Computed properties of RhAu3Cu4 (C2/m)

The starting structure is a calculated one from the Alexandria database (agm005987645).

Method
Structure relaxed by r2SCAN in our DFT code. Also run on that structure: the hybrid HSE06 (our DFT code). Relaxed separately: PBEsol (our DFT code) and the machine-learned potential PET-MAD-S 1.6.

Computing times, on virtual CPUs of a shared AMD EPYC server
Method | k-points | One run
r2SCAN (our DFT code) | 10×10×6 | 3 min on 1 CPU
r2SCAN (VASP) | 10×10×6 | not given
PBEsol (our DFT code) | 10×10×6 | 63 s on 2 CPUs
r2SCAN+SOC (our DFT code) | 10×10×6 | 2.4 min on 4 CPUs
HSE06 (our DFT code) | 10×10×6 | 2 min on 12 CPUs
PET-MAD-S 1.6 | n/a | under 1 s on 1 CPU
One run is the wall time to compute the 8-atom cell from scratch, at fixed geometry with those k-points, plus any analysis of its bands, orbitals and charges, which differs between methods.

To within 0.02 Å, the relaxed crystal has the higher symmetry I4/mmm. In a test of crystals so near a higher symmetry, about one in twenty had stopped over 1 meV per atom short of its minimum. HSE06 tends to make a metal's bands too wide and its moments too large, so a GGA is often nearer to measurement. The density of states is a broadened average over interpolated bands, and can be 20% or more from the value at the Fermi level itself.

Structure
The crystal is monoclinic (C2/m). Its primitive cell in extended XYZ format, in Å:
8
Lattice="0.0006 4.0284 0.0009 4.0284 0.0006 0.0009 2.0129 2.0129 -6.9085" pbc="T T T"
Cu 2.014 4.027 -5.23
Cu 4.028 2.015 -1.677
Cu 4.027 2.014 -5.23
Cu 2.015 4.028 -1.677
Rh 0 0 0
Au 2.014 2.014 0.001
Au 2.014 2.014 -3.491
Au 4.028 4.028 -3.415

Properties
Property | r2SCAN | HSE06 | PBEsol | PET-MAD-S 1.6
Formation energy (eV/atom) | −0.032 | n/a | −0.024 | −0.010
Volume per atom (Å³) | 14.02 | n/a | 13.74 | 14.11
Bulk modulus (GPa) | n/a | n/a | 184 | 148
Density of states at E_F (states/eV per atom) | 0.31 | 0.24 | 0.33 | n/a
Shear modulus (GPa) | n/a | n/a | 53 | 48
Debye temperature from elasticity (K) | n/a | n/a | 269 | 256
Highest phonon at Γ (cm⁻¹) | n/a | n/a | 224 | 208

It has no band gap in r2SCAN. It has none in HSE06 either.

Stability
At 0 K, PBEsol finds no imaginary vibration at the zone centre.